Sr4ZnTl (P4/mmm)

This crystal was built from Sr4ZnIn (P4/mmm) by replacing In by Tl.

How was it computed?
We optimised the atoms and lattice with plane-wave r2SCAN, keeping the symmetry. For comparison we relaxed it with the hybrid HSE06, PBEsol and the machine-learned potential MACE-MPA-0.

Computing times, on virtual CPUs of a shared Intel Xeon server
Method | k-points | One run
r2SCAN | 10×10×3 | 90 s on 1 CPU
PBEsol | 10×10×3 | 43 s on 1 CPU
r2SCAN+SOC | 10×10×3 | 2 min on 2 CPUs
HSE06 | 8×8×3 | 59 s on 6 CPUs
HSE12s | 8×8×3 | 63 s on 6 CPUs
MACE-MPA-0 | n/a | under 1 s on 1 CPU
One run is the wall time to compute the 6-atom cell from scratch, at fixed geometry with those k-points, plus any analysis of its bands, orbitals and charges, which differs between methods.

HSE06 tends to make a metal's bands too wide and its moments too large, so a GGA is often nearer to measurement. The density of states is a broadened average over interpolated bands, and can be 20% or more from the value at the Fermi level itself.

Where are the atoms?
data_Sr4ZnTl
_symmetry_space_group_name_H-M 'P4/mmm'
_symmetry_Int_Tables_number 123
_cell_length_a 4.013
_cell_length_b 4.013
_cell_length_c 14.546
_cell_angle_alpha 90
_cell_angle_beta 90
_cell_angle_gamma 90
loop_
_atom_site_label
_atom_site_fract_x
_atom_site_fract_y
_atom_site_fract_z
Zn1 0 0 0
Sr1 0 0 0.3612
Sr2 0.5 0.5 0.1266
Tl1 0.5 0.5 0.5

What does the calculation predict?
Property | Method and value
Formation energy (eV/atom) | r2SCAN gives −0.252, HSE06 gives −0.214, PBEsol gives −0.222, MACE-MPA-0 gives −0.220
Volume per atom (Å³) | r2SCAN gives 39.04, HSE06 gives 40.24, PBEsol gives 37.02, MACE-MPA-0 gives 39.48
Bulk modulus (GPa) | HSE06 gives 18, PBEsol gives 20, MACE-MPA-0 gives 21
Density of states at E_F (states/eV per atom) | r2SCAN gives 0.77, HSE06 gives 0.70, PBEsol gives 0.76
Shear modulus (GPa) | HSE06 gives 15, MACE-MPA-0 gives 13
Debye temperature from elasticity (K) | HSE06 gives 177, MACE-MPA-0 gives 166
Highest phonon at Γ (cm⁻¹) | r2SCAN gives 110, HSE06 gives 115, PBEsol gives 112, MACE-MPA-0 gives 101

It has no band gap in r2SCAN. It has none in HSE06 or HSE12s either.

What is known of its stability?
At 0 K, r2SCAN finds no imaginary vibration at the zone centre.